Relaxed structures: Cr2HfTiN4

In Cr2HfTiN4, every Ti atom was replaced by Al or Zr. Each began in the structure of Cr2HfTiN4, and the atoms and the lattice relaxed within its symmetry.

Cr2HfZrN4 (P2/m), spin-polarized, relaxed in PBE (VASP):
{"group": "P2/m", "cell": {"a": 5.104, "b": 3.159, "c": 5.474, "beta": 110.95}, "sites": [["Cr", "1e", 0.5, 0.5, 0], ["Cr", "1g", 0.5, 0, 0.5], ["Hf", "1f", 0, 0.5, 0.5], ["N", "2m", 0.2677, 0, 0.7523], ["N", "2n", 0.27, 0.5, 0.2603], ["Zr", "1a", 0, 0, 0]]}

Cr2HfZrN4 (P2/m), held on the lattice of Cr2HfTiN4, spin-polarized, relaxed in PBE (VASP):
{"group": "P2/m", "cell": {"a": 5.066, "b": 3.086, "c": 5.325, "beta": 110.61}, "sites": [["Cr", "1e", 0.5, 0.5, 0], ["Cr", "1g", 0.5, 0, 0.5], ["Hf", "1f", 0, 0.5, 0.5], ["N", "2m", 0.2707, 0, 0.7536], ["N", "2n", 0.2731, 0.5, 0.2608], ["Zr", "1a", 0, 0, 0]]}
